Crystal record: Si7C6Ge (R3m)

The starting structure is that of SiC (F-43m), with 1/7 of the C replaced by Ge in one ordered arrangement.

Quantum ESPRESSO relaxed the cell in rev-vdW-DF2, with GBRV 1.5 ultrasoft PBE pseudopotentials, cutoffs of 40 Ry for the orbitals and 320 Ry for the density, and Gaussian smearing of 0.1 eV.

Computing times, on virtual CPUs of a shared server
Method | k-points | One run
rev-vdW-DF2 (Quantum ESPRESSO) | 11×11×11 | 2.6 min on 16 CPUs
r2SCAN+rVV10 (VASP) | 11×11×11 | not given
One run is the wall time to compute the 14-atom cell from scratch, at fixed geometry with those k-points, plus any analysis of its bands, orbitals and charges, which differs between methods.

A machine-learned potential finds that this structure, once disturbed, distorts and gains at least 48 meV per atom. The density of states is a broadened average over interpolated bands, and can be 20% or more from the value at the Fermi level itself. The formation energy's elemental references include diamond-cubic C. A review of the runs doubts the density of states, as the k-mesh, or the interpolation on it, may be too coarse. A review of the runs doubts the density of states, as the average over energy may be far from the value at the Fermi level itself, and can even change the other way.

The crystal is trigonal (R3m). Its primitive cell in POSCAR format:
Si7C6Ge
1.0
-1.5353 2.6591 0
1.5353 2.6591 0
-1.5353 -0.8864 -20.6201
C Si Ge
6 7 1
Direct
0.0102 0.9796 0.9694
0.3026 0.3947 0.0921
0.8404 0.3191 0.4787
0.1329 0.7343 0.6014
0.4253 0.1494 0.7241
0.7177 0.5645 0.8468
0.9796 0.0409 0.0613
0.2718 0.4564 0.1846
0.5175 0.965 0.4476
0.8098 0.3803 0.5705
0.1023 0.7954 0.6931
0.3947 0.2105 0.8158
0.6872 0.6257 0.9385
0.558 0.884 0.3259

Formation energy (eV/atom): rev-vdW-DF2 gives −0.108
Volume per atom (Å³): rev-vdW-DF2 gives 12.03
Density of states within 0.4 eV of E_F (states/eV per atom): rev-vdW-DF2 gives 0.13

It has no band gap in rev-vdW-DF2. The tight-binding model GFN1-xTB disagrees on the volume per atom, giving 13.04 Å³.